Relaxed structures: GeO2

Hydrostatic pressure was applied to GeO2. The atoms and the lattice relaxed at each pressure.

GeO2 (P42/mnm), relaxed in TPSS (VASP):
{"group": "P4_2/mnm", "cell": {"a": 4.473, "c": 2.924}, "sites": [["Ge", "2a", 0, 0, 0], ["O", "4f", 0.1938, 0.8062, 0.5]]}

GeO2 (P42/mnm), relaxed in vdW-DF-cx (SIESTA):
{"group": "P4_2/mnm", "cell": {"a": 4.465, "c": 2.939}, "sites": [["Ge", "2a", 0, 0, 0], ["O", "4f", 0.1936, 0.8064, 0.5]]}

GeO2 (P42/mnm), at 3 GPa, relaxed in PBEsol (VASP):
{"group": "P4_2/mnm", "cell": {"a": 4.402, "c": 2.881}, "sites": [["Ge", "2a", 0, 0, 0], ["O", "4f", 0.1942, 0.8058, 0.5]]}

GeO2 (P42/mnm), at 3 GPa, relaxed in PBEsol+D3(BJ) (GPAW):
{"group": "P4_2/mnm", "cell": {"a": 4.392, "c": 2.881}, "sites": [["Ge", "2a", 0, 0, 0], ["O", "4f", 0.1946, 0.8054, 0.5]]}

GeO2 (P42/mnm), at 3 GPa, relaxed in TPSS (VASP):
{"group": "P4_2/mnm", "cell": {"a": 4.449, "c": 2.918}, "sites": [["Ge", "2a", 0, 0, 0], ["O", "4f", 0.1942, 0.8058, 0.5]]}

GeO2 (P42/mnm), at 3 GPa, relaxed in vdW-DF-cx (SIESTA):
{"group": "P4_2/mnm", "cell": {"a": 4.439, "c": 2.933}, "sites": [["Ge", "2a", 0, 0, 0], ["O", "4f", 0.194, 0.806, 0.5]]}

GeO2 (P42/mnm), at 6 GPa, relaxed in PBEsol+D3(BJ) (GPAW):
{"group": "P4_2/mnm", "cell": {"a": 4.373, "c": 2.875}, "sites": [["Ge", "2a", 0, 0, 0], ["O", "4f", 0.1949, 0.8051, 0.5]]}

GeO2 (P42/mnm), at 6 GPa, relaxed in TPSS (VASP):
{"group": "P4_2/mnm", "cell": {"a": 4.427, "c": 2.912}, "sites": [["Ge", "2a", 0, 0, 0], ["O", "4f", 0.1946, 0.8054, 0.5]]}

GeO2 (P42/mnm), at 6 GPa, relaxed in vdW-DF-cx (SIESTA):
{"group": "P4_2/mnm", "cell": {"a": 4.413, "c": 2.927}, "sites": [["Ge", "2a", 0, 0, 0], ["O", "4f", 0.1944, 0.8056, 0.5]]}

GeO2 (P42/mnm), at 9 GPa, relaxed in PBEsol+D3(BJ) (GPAW):
{"group": "P4_2/mnm", "cell": {"a": 4.354, "c": 2.869}, "sites": [["Ge", "2a", 0, 0, 0], ["O", "4f", 0.1952, 0.8048, 0.5]]}

GeO2 (P42/mnm), at 9 GPa, relaxed in TPSS (VASP):
{"group": "P4_2/mnm", "cell": {"a": 4.406, "c": 2.906}, "sites": [["Ge", "2a", 0, 0, 0], ["O", "4f", 0.1949, 0.8051, 0.5]]}

GeO2 (P42/mnm), at 9 GPa, relaxed in vdW-DF-cx (SIESTA):
{"group": "P4_2/mnm", "cell": {"a": 4.39, "c": 2.92}, "sites": [["Ge", "2a", 0, 0, 0], ["O", "4f", 0.1947, 0.8053, 0.5]]}

GeO2 (P42/mnm), at 12 GPa, relaxed in PBEsol+D3(BJ) (GPAW):
{"group": "P4_2/mnm", "cell": {"a": 4.337, "c": 2.864}, "sites": [["Ge", "2a", 0, 0, 0], ["O", "4f", 0.1954, 0.8046, 0.5]]}

GeO2 (P42/mnm), at 12 GPa, relaxed in TPSS (VASP):
{"group": "P4_2/mnm", "cell": {"a": 4.387, "c": 2.9}, "sites": [["Ge", "2a", 0, 0, 0], ["O", "4f", 0.1951, 0.8049, 0.5]]}

GeO2 (P42/mnm), at 12 GPa, relaxed in vdW-DF-cx (SIESTA):
{"group": "P4_2/mnm", "cell": {"a": 4.368, "c": 2.914}, "sites": [["Ge", "2a", 0, 0, 0], ["O", "4f", 0.195, 0.805, 0.5]]}
